Relaxed structures: TiW4

Films of TiW4 with (010) faces were cut to different thicknesses. Each has the bulk's composition, and bare surfaces. Indices refer to the conventional cell of the ordered crystal (Fmmm). On the cubic axes of the simpler crystal in which Ti and W aren't told apart, (010) is of the type {110}. The in-plane lattice was held at the bulk's, and all atoms relaxed.

The (010) surface of TiW4 (Fmmm), 4.5 Å film, relaxed in PBEsol (Quantum ESPRESSO):
10
Lattice="11.2454 -0.0001 0 -0.4393 3.1125 0 0 0 15.2392" pbc="T T F"
Ti -0.22 1.556 6.492
W 2.2 0.31 6.625
W 6.61 0.933 6.594
W 4.196 2.179 6.594
W 8.606 2.802 6.625
W 4.416 0.623 8.645
W 8.826 1.246 8.614
W 1.98 1.867 8.614
W 6.391 2.489 8.645
Ti 0 0 8.748

The (010) surface of TiW4 (Fmmm), 6.7 Å film, relaxed in PBEsol (Quantum ESPRESSO):
15
Lattice="11.2454 -0.0001 0 -0.4393 3.1125 0 0 0 17.4783" pbc="T T F"
Ti -0.22 1.556 6.454
W 2.24 0.316 6.597
W 6.607 0.932 6.575
W 4.2 2.18 6.575
W 8.566 2.796 6.597
Ti 0 0 8.739
W 4.408 0.622 8.739
W 8.838 1.247 8.739
W 1.968 1.865 8.739
W 6.398 2.49 8.739
W 2.24 0.316 10.881
W 6.607 0.932 10.903
W 4.2 2.18 10.903
W 8.566 2.796 10.881
Ti -0.22 1.556 11.024

The (010) surface of TiW4 (Fmmm), 9.0 Å film, relaxed in PBEsol (Quantum ESPRESSO):
20
Lattice="11.2454 -0.0001 0 -0.4393 3.1125 0 0 0 19.7175" pbc="T T F"
Ti -0.22 1.556 6.449
W 2.24 0.316 6.597
W 6.615 0.934 6.576
W 4.191 2.179 6.576
W 8.566 2.796 6.597
Ti 0 0 8.71
W 4.406 0.622 8.74
W 8.825 1.246 8.741
W 1.981 1.867 8.741
W 6.4 2.491 8.74
W 2.201 0.311 10.977
W 6.619 0.934 10.977
Ti -0.22 1.556 11.008
W 4.187 2.178 10.977
W 8.605 2.802 10.977
W 4.411 0.623 13.141
W 8.786 1.24 13.12
W 2.02 1.872 13.12
W 6.395 2.49 13.141
Ti 0 0 13.268
